Relaxed structures: AgCNS

In AgCNS, every S atom was replaced by O, Se or Te. Each began in the structure of AgCNS, and the atoms and the lattice relaxed within its symmetry.

AgCNS (Pnnm), relaxed in r2SCAN (VASP):
{"group": "Pnnm", "cell": {"a": 6.938, "b": 11.249, "c": 4.109}, "sites": [["Ag", "4g", 0.1657, 0.1425, 0], ["C", "4g", 0.1519, 0.3713, 0.5], ["N", "4g", 0.2499, 0.9561, 0], ["S", "4g", 0.0199, 0.25, 0.5]]}

AgCNS (Pnnm), relaxed in PBEsol (VASP):
{"group": "Pnnm", "cell": {"a": 6.868, "b": 11.19, "c": 4.075}, "sites": [["Ag", "4g", 0.1849, 0.1503, 0], ["C", "4g", 0.1575, 0.3754, 0.5], ["N", "4g", 0.2481, 0.4647, 0.5], ["S", "4g", 0.0343, 0.2487, 0.5]]}

AgCNO (Pnnm), unstable to distortion according to a learned potential, relaxed in r2SCAN (VASP):
{"group": "Pnnm", "cell": {"a": 6.496, "b": 11.152, "c": 3.25}, "sites": [["Ag", "4g", 0.1066, 0.1175, 0], ["C", "4g", 0.127, 0.3641, 0.5], ["N", "4g", 0.2412, 0.4464, 0.5], ["O", "4g", 0.0112, 0.2771, 0.5]]}

AgCNO (Pnnm), unstable to distortion according to a learned potential, relaxed in PBEsol (VASP):
{"group": "Pnnm", "cell": {"a": 6.716, "b": 10.963, "c": 3.249}, "sites": [["Ag", "4g", 0.1003, 0.1122, 0], ["C", "4g", 0.1372, 0.3611, 0.5], ["N", "4g", 0.2425, 0.4478, 0.5], ["O", "4g", 0.0297, 0.27, 0.5]]}

AgCNSe (Pnnm), relaxed in r2SCAN (VASP):
{"group": "Pnnm", "cell": {"a": 7.269, "b": 11.333, "c": 4.334}, "sites": [["Ag", "4g", 0.1787, 0.1447, 0], ["C", "4g", 0.1518, 0.373, 0.5], ["N", "4g", 0.2424, 0.4582, 0.5], ["Se", "4g", 0.0164, 0.239, 0.5]]}

AgCNSe (Pnnm), relaxed in PBEsol (VASP):
{"group": "Pnnm", "cell": {"a": 7.176, "b": 11.329, "c": 4.291}, "sites": [["Ag", "4g", 0.1945, 0.151, 0], ["C", "4g", 0.1583, 0.3775, 0.5], ["N", "4g", 0.2424, 0.4664, 0.5], ["Se", "4g", 0.0301, 0.2392, 0.5]]}

AgCNTe (Pnnm), relaxed in r2SCAN (VASP):
{"group": "Pnnm", "cell": {"a": 7.672, "b": 11.531, "c": 4.658}, "sites": [["Ag", "4g", 0.1917, 0.1544, 0], ["C", "4g", 0.1564, 0.3811, 0.5], ["N", "4g", 0.2371, 0.4669, 0.5], ["Te", "4g", 0.0203, 0.2297, 0.5]]}

AgCNTe (Pnnm), relaxed in PBEsol (VASP):
{"group": "Pnnm", "cell": {"a": 7.563, "b": 11.622, "c": 4.568}, "sites": [["Ag", "4g", 0.2031, 0.1575, 0], ["C", "4g", 0.1642, 0.3866, 0.5], ["N", "4g", 0.2393, 0.4749, 0.5], ["Te", "4g", 0.0325, 0.2336, 0.5]]}

AgCNSe (Pnnm), held on the lattice of AgCNS, relaxed in r2SCAN (VASP):
{"group": "Pnnm", "cell": {"a": 6.94, "b": 11.25, "c": 4.108}, "sites": [["Ag", "4g", 0.156, 0.1296, 0], ["C", "4g", 0.1332, 0.368, 0.5], ["N", "4g", 0.2341, 0.4511, 0.5], ["Se", "4g", 0.0145, 0.7635, 0.5]]}

AgCNSe (Pnnm), held on the lattice of AgCNS, relaxed in PBEsol (VASP):
{"group": "Pnnm", "cell": {"a": 6.868, "b": 11.19, "c": 4.076}, "sites": [["Ag", "4g", 0.1687, 0.1341, 0], ["C", "4g", 0.1389, 0.3691, 0.5], ["N", "4g", 0.2377, 0.4549, 0.5], ["Se", "4g", 0.006, 0.7657, 0.5]]}
